Relaxed structures: Ba3NbTi2O9

One point defect at a time was put into Ba3NbTi2O9: O vacancy (next to 1 Nb and 1 Ti); Ba vacancy (site 2 of 2). The perfect cell has 30 atoms. Its lattice was held, and the atoms relaxed.

Ba3NbTi2O9 (P-3m1), relaxed in r2SCAN (VASP):
{"group": "P-3m1", "cell": {"a": 5.705, "c": 6.99}, "sites": [["Ba", "1a", 0, 0, 0], ["Ba", "2d", "1/3", "2/3", 0.3306], ["Nb", "1b", 0, 0, 0.5], ["O", "3e", 0, 0.5, 0], ["O", "6i", 0.1668, 0.3336, 0.6669], ["Ti", "2d", "1/3", "2/3", 0.8403]]}

Ba3NbTi2O9 (P-3m1), relaxed in PBEsol (Quantum ESPRESSO):
{"group": "P-3m1", "cell": {"a": 5.676, "c": 6.955}, "sites": [["Ba", "1a", 0, 0, 0], ["Ba", "2d", "1/3", "2/3", 0.6693], ["Nb", "1b", 0, 0, 0.5], ["O", "3e", 0, 0.5, 0], ["O", "6i", 0.1671, 0.3343, 0.3327], ["Ti", "2d", "1/3", "2/3", 0.1596]]}

A neutral O vacancy (next to 1 Nb and 1 Ti) in Ba3NbTi2O9 (P-3m1), 30-atom cell, relaxed in r2SCAN (VASP):
29
Lattice="5.7053 0 0 -2.8526 4.9409 0 0 0 13.9799" pbc="T T T"
O 2.835 0.022 0.007
O 1.412 2.479 0.023
O 4.25 2.475 0.007
Ti 2.827 1.662 1.064
O 4.243 0.844 2.324
Ba -0.02 3.306 2.286
O 1.41 0.807 2.364
O 2.859 3.316 2.364
Nb 5.624 0.047 3.433
O 0.007 1.634 4.661
Ba 2.841 1.654 4.682
O 1.441 4.118 4.661
Ti 0.07 3.254 5.976
O 1.463 2.45 6.984
O -1.399 2.49 6.953
Ba -2.84 4.934 7.004
O -0.003 4.908 6.953
Ti 2.875 1.634 8.17
O 1.453 0.82 9.309
O 4.288 0.818 9.291
Ba 0.01 3.288 9.334
O 2.868 3.272 9.309
Nb -2.843 4.935 10.49
Ba 2.854 1.646 11.666
O 0 1.653 11.654
O -1.42 4.114 11.654
O 1.421 4.115 11.654
Ti -0.009 3.299 12.829
Ba 5.696 0.005 13.948

A neutral O vacancy (next to 1 Nb and 1 Ti) in Ba3NbTi2O9 (P-3m1), 30-atom cell, relaxed in PBEsol (Quantum ESPRESSO):
29
Lattice="5.6761 0 0 -2.8381 4.9157 0 0 0 13.9092" pbc="T T T"
O 2.821 0.021 0.008
O 1.404 2.466 0.026
O 4.23 2.462 0.008
Ti 2.811 1.654 1.057
O 4.218 0.842 2.314
Ba -0.019 3.288 2.262
O 1.408 0.803 2.354
O 2.847 3.294 2.354
Nb 5.586 0.052 3.407
O 0.003 1.636 4.641
O 1.423 4.095 4.641
Ba 2.826 1.646 4.66
Ti 0.085 3.228 5.951
O -1.396 2.478 6.914
O -0.006 4.886 6.914
O 1.448 2.441 6.952
Ba -2.825 4.908 6.976
Ti 2.867 1.622 8.129
O 4.265 0.815 9.239
O 1.449 0.817 9.259
Ba 0.009 3.272 9.291
O 2.855 3.252 9.259
Nb -2.827 4.909 10.436
O 0.001 1.647 11.598
Ba 2.839 1.638 11.606
O -1.408 4.09 11.6
O 1.412 4.092 11.598
Ti -0.009 3.283 12.763
Ba 5.668 0.004 13.871

A neutral Ba vacancy (site 2 of 2) in Ba3NbTi2O9 (P-3m1), 30-atom cell, relaxed in r2SCAN (VASP):
29
Lattice="5.7053 0 0 -2.8526 4.9409 0 0 0 13.9799" pbc="T T T"
Ba 0 0 0.008
Ti 2.853 1.647 1.097
O 1.417 0.818 2.339
O 4.288 0.818 2.339
O 2.853 3.304 2.339
Nb 0 0 3.307
Ba 2.853 1.647 4.561
O 0 1.64 4.728
O -1.433 4.121 4.728
O 1.433 4.121 4.728
Ti 0 3.294 5.607
Ba 0 0 6.955
O 2.853 0.03 7.033
O 1.452 2.455 7.033
O 4.253 2.455 7.033
Ti 2.853 1.647 7.977
Ba 0 3.294 9.282
O 1.409 0.813 9.381
O 4.296 0.813 9.381
O 2.853 3.314 9.381
Nb 0 0 10.481
Ba 2.853 1.647 11.649
O 0 1.655 11.708
O -1.42 4.113 11.708
O 1.42 4.113 11.708
Ti 0 3.294 12.957
O 2.853 0.038 13.973
O 1.459 2.452 13.973
O 4.246 2.452 13.973

A neutral Ba vacancy (site 2 of 2) in Ba3NbTi2O9 (P-3m1), 30-atom cell, relaxed in PBEsol (Quantum ESPRESSO):
29
Lattice="5.6761 0 0 -2.8381 4.9157 0 0 0 13.9092" pbc="T T T"
Ba 0 0 0.012
Ti 2.838 1.639 1.105
O 1.416 0.817 2.326
O 4.26 0.817 2.326
O 2.838 3.281 2.326
Nb 0 0 3.308
Ba 2.838 1.639 4.547
O 0 1.629 4.703
O -1.427 4.101 4.703
O 1.427 4.101 4.703
Ti 0 3.277 5.594
Ba 0 0 6.928
O 2.838 0.025 6.99
O 1.441 2.445 6.99
O 4.235 2.445 6.99
Ti 2.838 1.639 7.941
Ba 0 3.277 9.238
O 1.408 0.813 9.322
O 4.268 0.813 9.322
O 2.838 3.29 9.322
Nb 0 0 10.433
O 0 1.645 11.643
Ba 2.838 1.639 11.589
O -1.413 4.093 11.643
O 1.413 4.093 11.643
Ti 0 3.277 12.903
O 2.838 0.034 13.901
O 1.448 2.441 13.901
O 4.228 2.441 13.901
